Relaxed structures: AuCu2AsS4

In AuCu2AsS4, a fraction x of the S atoms was replaced by Se. Every composition used one cell of 8 atoms with 4 of these sites, and the atoms and the lattice relaxed.

AuCu2AsSe4 (P-42m), relaxed in PBE (Quantum ESPRESSO):
{"group": "P-42m", "cell": {"a": 5.767, "c": 5.676}, "sites": [["As", "1a", 0, 0, 0], ["Au", "1d", 0.5, 0.5, 0], ["Cu", "2f", 0, 0.5, 0.5], ["Se", "4n", 0.2483, 0.2483, 0.2704]]}
